Relaxed structures: HfZrN2

The amount of C in HfZrN2 was varied, by putting it in place of one N atom (site 2 of 6) in cells of 24 and 12 atoms. In each cell the atoms and the lattice relaxed.

C substituting for N (site 2 of 6) in HfZrN2 (Pm), 8.33% C, relaxed in r2SCAN:
24
Lattice="0 -6.4555 0 -5.5961 -3.2277 0.0003 0.0004 3.2277 -7.9113" pbc="T T T"
Hf -5.58 -3.212 -7.908
Hf -5.58 -0.016 -7.908
N -3.721 -3.237 -6.643
N -0.938 -1.614 -6.626
N -3.721 0.009 -6.643
N -0.947 1.614 -6.641
Zr -4.652 -4.842 -5.251
Zr -1.873 -3.233 -5.276
Zr -4.659 -1.614 -5.276
Zr -1.873 0.006 -5.276
N -2.76 -1.614 -3.952
N -2.753 -4.842 -3.936
N -0.041 -3.234 -3.923
N -0.041 0.007 -3.923
Zr -3.741 -6.442 -2.643
Hf -0.931 -4.842 -2.644
Zr -3.741 -3.241 -2.643
Hf -0.913 -1.614 -2.63
N -4.692 -8.069 -1.283
N -1.842 -6.453 -1.301
C -4.681 -4.842 -1.294
N -1.842 -3.23 -1.301
Hf -2.806 -8.069 0.001
Hf -2.82 -4.842 -0.012

C substituting for N (site 2 of 6) in HfZrN2 (Pm), 8.33% C, relaxed in PBEsol:
24
Lattice="0 -6.4156 0 -5.5588 -3.2078 0 0 3.2078 -7.8579" pbc="T T T"
Hf -5.548 -3.197 -7.855
Hf -5.548 -0.011 -7.855
N -3.7 -3.215 -6.587
N -0.93 -1.604 -6.573
N -3.7 0.007 -6.587
N -0.937 1.604 -6.589
Zr -4.625 -4.812 -5.222
Zr -1.857 -3.212 -5.241
Zr -4.631 -1.604 -5.241
Zr -1.857 0.005 -5.241
N -2.747 -4.812 -3.913
N -0.03 -3.213 -3.902
N -2.75 -1.604 -3.932
N -0.03 0.005 -3.902
Zr -3.713 -6.408 -2.623
Hf -0.925 -4.812 -2.624
Zr -3.713 -3.215 -2.623
Hf -0.913 -1.604 -2.615
N -4.656 -8.02 -1.281
N -1.834 -6.413 -1.295
C -4.646 -4.812 -1.291
N -1.834 -3.21 -1.295
Hf -2.786 -8.02 0
Hf -2.795 -4.812 -0.007

C substituting for N (site 2 of 6) in HfZrN2 (Pm), 16.7% C, relaxed in r2SCAN:
12
Lattice="0 -3.2337 0 5.6128 0 -0.0026 -0.0036 0 7.9235" pbc="T T T"
N 4.66 -1.617 1.294
N 1.885 0 1.282
Zr 0.939 -1.617 2.65
Zr 3.736 0 2.639
N 2.847 -1.617 3.958
N 5.568 0 3.983
Hf 4.695 -1.617 5.287
Zr 1.852 0 5.278
C 0.916 -1.617 6.626
N 3.757 0 6.619
Hf 2.78 -1.617 7.912
Hf 0.016 0 7.921

C substituting for N (site 2 of 6) in HfZrN2 (Pm), 16.7% C, relaxed in PBEsol:
12
Lattice="0 -3.2135 0 5.5746 0 -0.0019 -0.0027 0 7.87" pbc="T T T"
Hf 0.014 0 0
N 4.634 -1.607 1.291
N 1.868 0 1.282
Zr 0.931 -1.607 2.629
Zr 3.713 0 2.62
N 2.818 -1.607 3.93
N 5.541 0 3.952
Zr 1.845 0 5.243
Hf 4.658 -1.607 5.251
C 0.913 -1.607 6.577
N 3.729 0 6.572
Hf 2.768 -1.607 7.862
